Relaxed structures: KRhSe2

Films of KRhSe2 with (11-20) faces were cut to different thicknesses. Each has the bulk's composition, and bare surfaces. Indices refer to the conventional cell of the ordered crystal (R-3m). The in-plane lattice was held at the bulk's, and all atoms relaxed.

The (11-20) surface of KRhSe2 (R-3m), 3.9 Å film, relaxed in r2SCAN (VASP):
8
Lattice="7.4536 0.0516 0 -2.0368 6.357 0 0 0 14.9259" pbc="T T F"
K -1.018 3.179 5.936
Se 1.795 1.25 6.575
Se 3.622 5.159 6.575
Rh 3.727 0.026 7.324
Rh 2.708 3.204 7.602
Se 4.641 1.981 8.351
Se 0.776 4.428 8.351
K 0 0 8.99

The (11-20) surface of KRhSe2 (R-3m), 3.9 Å film, relaxed in PBEsol (GPAW):
8
Lattice="7.2883 -0.0001 0 -2.0356 6.3535 0 0 0 14.9259" pbc="T T F"
K -1.018 3.177 6.201
Se 1.922 1.2 6.277
Se 3.33 5.154 6.277
Rh 3.644 0 7.459
Rh 2.626 3.177 7.467
Se 4.348 1.977 8.649
Se 0.905 4.376 8.649
K 0 0 8.725

The (11-20) surface of KRhSe2 (R-3m), 5.8 Å film, relaxed in r2SCAN (VASP):
12
Lattice="7.4536 0.0516 0 -2.0368 6.357 0 0 0 16.8518" pbc="T T F"
K -1.018 3.179 5.936
Se 2.01 1.692 6.514
Se 3.407 4.717 6.514
Rh 3.727 0.026 6.892
K 0 0 8.426
Se 4.63 1.654 8.426
Rh 2.708 3.204 8.426
Se 0.787 4.755 8.426
Rh 3.727 0.026 9.959
Se 2.01 1.692 10.338
Se 3.407 4.717 10.338
K -1.018 3.179 10.916

The (11-20) surface of KRhSe2 (R-3m), 5.8 Å film, relaxed in PBEsol (GPAW):
12
Lattice="7.2883 -0.0001 0 -2.0356 6.3535 0 0 0 16.8518" pbc="T T F"
K -1.018 3.177 5.938
Se 1.976 1.698 6.507
Se 3.277 4.656 6.507
Rh 3.644 0 6.896
K 0 0 8.426
Se 4.53 1.628 8.426
Rh 2.626 3.177 8.426
Se 0.723 4.725 8.426
Rh 3.644 0 9.955
Se 1.976 1.698 10.344
Se 3.277 4.656 10.344
K -1.018 3.177 10.914

The (11-20) surface of KRhSe2 (R-3m), 7.7 Å film, relaxed in r2SCAN (VASP):
16
Lattice="7.4536 0.0516 0 -2.0368 6.357 0 0 0 18.7777" pbc="T T F"
K -1.018 3.179 6.004
Se 1.989 1.699 6.506
Se 3.428 4.71 6.506
Rh 3.727 0.026 6.803
K 0 0 8.317
Se 4.543 1.535 8.442
Rh 2.708 3.204 8.431
Se 0.873 4.873 8.442
Rh 3.727 0.026 10.347
Se 1.892 1.695 10.336
Se 3.525 4.714 10.336
K -1.018 3.179 10.461
Rh 2.708 3.204 11.975
Se 4.446 1.531 12.271
Se 0.97 4.877 12.271
K 0 0 12.774

The (11-20) surface of KRhSe2 (R-3m), 7.7 Å film, relaxed in PBEsol (GPAW):
16
Lattice="7.2883 -0.0001 0 -2.0356 6.3535 0 0 0 18.7777" pbc="T T F"
K -1.018 3.177 6.042
Se 1.981 1.714 6.482
Se 3.272 4.64 6.482
Rh 3.644 0 6.804
K 0 0 8.261
Rh 2.626 3.177 8.443
Se 4.434 1.503 8.457
Se 0.818 4.851 8.457
Rh 3.644 0 10.335
Se 1.836 1.674 10.321
Se 3.416 4.679 10.321
K -1.018 3.177 10.517
Rh 2.626 3.177 11.973
Se 4.29 1.463 12.295
Se 0.963 4.89 12.295
K 0 0 12.736

The (11-20) surface of KRhSe2 (R-3m), 9.6 Å film, relaxed in r2SCAN (VASP):
20
Lattice="7.4536 0.0516 0 -2.0368 6.357 0 0 0 20.7036" pbc="T T F"
K -1.018 3.179 5.966
Se 1.993 1.705 6.484
Se 3.423 4.703 6.484
Rh 3.727 0.026 6.8
K 0 0 8.293
Rh 2.708 3.204 8.443
Se 4.514 1.52 8.459
Se 0.903 4.888 8.459
Rh 3.727 0.026 10.352
Se 1.857 1.748 10.352
K -1.018 3.179 10.352
Se 3.56 4.66 10.352
Se 4.514 1.52 12.245
Se 0.903 4.888 12.245
Rh 2.708 3.204 12.261
K 0 0 12.411
Rh 3.727 0.026 13.904
Se 1.993 1.705 14.219
Se 3.423 4.703 14.219
K -1.018 3.179 14.738

The (11-20) surface of KRhSe2 (R-3m), 9.6 Å film, relaxed in PBEsol (GPAW):
20
Lattice="7.2883 -0.0001 0 -2.0356 6.3535 0 0 0 20.7036" pbc="T T F"
K -1.018 3.177 5.998
Se 1.981 1.72 6.467
Se 3.272 4.634 6.467
Rh 3.644 0 6.793
K 0 0 8.268
Se 4.4 1.484 8.465
Rh 2.626 3.177 8.45
Se 0.852 4.869 8.465
Rh 3.644 0 10.352
Se 1.809 1.73 10.352
K -1.018 3.177 10.352
Se 3.443 4.623 10.352
Se 4.4 1.484 12.238
Se 0.852 4.869 12.238
Rh 2.626 3.177 12.253
K 0 0 12.435
Rh 3.644 0 13.91
Se 1.981 1.72 14.236
Se 3.272 4.634 14.236
K -1.018 3.177 14.706
